Relaxed structures: Pb3ZrTi2O9

One point defect at a time was put into Pb3ZrTi2O9: O vacancy (site 5 of 6); Pb vacancy (site 1 of 2); Pb vacancy (site 2 of 2). The perfect cell has 30 atoms. Its lattice was held, and the atoms relaxed.

A neutral O vacancy (site 5 of 6) in Pb3ZrTi2O9 (Pmm2), 30-atom cell, relaxed in PBE (VASP):
{"group": "Amm2", "cell": {"a": 11.771, "b": 7.907, "c": 9.257}, "sites": [["O", "2b", 0.5, 0, 0.2396], ["O", "4c", 0.1638, 0, 0.7423], ["O", "4c", 0.1644, 0, 0.2478], ["O", "4d", 0, 0.2491, 0.7414], ["O", "4e", 0.5, 0.2399, 0.0014], ["O", "8f", 0.163, 0.2408, 0.9842], ["O", "8f", 0.3265, 0.2464, 0.7442], ["Pb", "2a", 0, 0, 0.0746], ["Pb", "2a", 0, 0, 0.5746], ["Pb", "4c", 0.3217, 0, 0.0702], ["Pb", "4c", 0.3381, 0, 0.5785], ["Ti", "8f", 0.1627, 0.2482, 0.7958], ["Zr", "4e", 0.5, 0.2485, 0.293]]}

A neutral Pb vacancy (site 1 of 2) in Pb3ZrTi2O9 (Pmm2), 30-atom cell, relaxed in PBE (VASP):
29
Lattice="-3.9533 0 -4.6284 3.9533 0 -4.6284 0 -11.7709 0" pbc="T T T"
O -0.016 -1.934 -7.053
O -1.97 -3.86 -6.934
O 1.942 -3.862 -6.919
O -0.015 -9.839 -6.658
O -1.953 -7.955 -6.67
O 1.938 -7.98 -6.637
O -0.04 -5.936 -6.406
Pb -0.024 -3.464 -5.307
Pb -0.056 -8.014 -5.044
O 2.425 -6.246 -4.583
O -2.065 -1.985 -4.577
O 2.041 -1.988 -4.593
O -2.526 -6.346 -4.47
O -2.435 -9.53 -4.382
O 2.44 -9.527 -4.39
Ti -2.03 -1.846 -2.831
Ti 2.001 -1.844 -2.847
Ti -2.168 -9.854 -2.654
Ti 2.143 -9.851 -2.671
Zr 2.053 -5.913 -2.673
Zr -2.094 -5.933 -2.577
O -1.867 -11.72 -2.465
O 1.846 -11.718 -2.49
O -0.008 -6.065 -2.443
O -0.01 -1.983 -2.382
O -0.001 -9.664 -2.246
Pb -0.004 -11.711 -0.845
Pb 0.001 -7.927 -0.787
Pb -0.013 -3.691 -0.76

A neutral Pb vacancy (site 2 of 2) in Pb3ZrTi2O9 (Pmm2), 30-atom cell, relaxed in PBE (VASP):
29
Lattice="-3.9533 0 -4.6284 3.9533 0 -4.6284 0 -11.7709 0" pbc="T T T"
O 0 -5.697 -7.03
O 0 -9.864 -6.665
O -1.931 -11.756 -6.64
O 1.931 -11.756 -6.64
O 0 -1.88 -6.624
Pb 0 -4.195 -5.241
Pb 0 -11.739 -5.07
O -1.932 -5.728 -4.764
O 1.932 -5.728 -4.764
O -2.463 -10.186 -4.404
O 2.463 -10.186 -4.404
O -2.401 -1.61 -4.392
O 2.401 -1.61 -4.392
Zr -1.98 -5.957 -2.824
Zr 1.98 -5.957 -2.824
Ti -2.164 -9.876 -2.679
Ti 2.164 -9.876 -2.679
Ti -2.113 -1.886 -2.66
Ti 2.113 -1.886 -2.66
O -1.84 -8.014 -2.501
O 1.84 -8.014 -2.501
O -1.909 -3.741 -2.376
O 1.909 -3.741 -2.376
O 0 -10.034 -2.274
O 0 -5.802 -2.268
O 0 -1.716 -2.317
Pb 0 -8.062 -0.864
Pb 0 -0.009 -0.844
Pb 0 -3.899 -0.743
